Orthorhombic MgSb2O6 from first principles

This crystal was modelled from MgSb2O6 (P42/mnm) by rearranging the Mg and Sb atoms into a pattern of space group Cmmm.

The geometry is from r2SCAN (VASP, 520 eV cutoff) under symmetry constraints. Single-point runs followed with the hybrid HSE06 (VASP). Values from PBE (VASP) and the machine-learned potential MACE-MPA-0 follow a separate relaxation.

Computing times, on virtual CPUs of a shared server
Method | k-points | One run
r2SCAN (VASP) | 5×5×2 | not given
r2SCAN (GPAW) | 5×5×2 | 18 min on 8 CPUs
PBE (VASP) | 5×5×2 | not given
HSE06 (VASP) | 3×3×1 | not given
MACE-MPA-0 | n/a | under 1 s on 1 CPU
One run is the wall time to compute the 18-atom cell from scratch, at fixed geometry with those k-points, plus any analysis of its bands, orbitals and charges, which differs between methods.

Property | Method and value
Band gap (eV) | r2SCAN gives 1.08, HSE06 gives 2.16, PBE gives 0.23
Formation energy (eV/atom) | r2SCAN gives −1.955, PBE gives −1.704, MACE-MPA-0 gives −1.870
Volume per atom (Å³) | r2SCAN gives 11.35, PBE gives 11.83, MACE-MPA-0 gives 11.79
Bulk modulus (GPa) | MACE-MPA-0 gives 148
Harmonic-mean electron mass (m_e) | r2SCAN gives 0.279
Highest TO phonon at Γ (cm⁻¹) | PBE gives 749, MACE-MPA-0 gives 757

In r2SCAN the gap is direct; the valence edge is mainly O p; the conduction edge is mainly Sb s, O p and O s. In GPAW, r2SCAN gives a band gap of 1.21 eV.

A sample of this composition has been made, with a cell that fits P-31m (Nikulin et al., 2017).

At 0 K, PBE finds no imaginary vibration at the zone centre. In r2SCAN another ordering, of space group P42/mnm, lies 76 meV/atom lower.

Orthorhombic, Cmmm (No. 65), with a = 6.497 Å, b = 6.714 Å, c = 9.367 Å
O 4j (0, 0.192, 1/2), 8n (0, 0.193, 0.173), 4g (0.292, 0, 0), 8o (0.304, 0, 0.342)
Mg 4l (0, 1/2, 0.157)
Sb 4k (0, 0, 0.327), 2a (0, 0, 0), 2c (0, 1/2, 1/2)

Mg has 6 O at 2.00 to 2.15 Å; Sb has 6 O at 1.90 to 2.08 Å.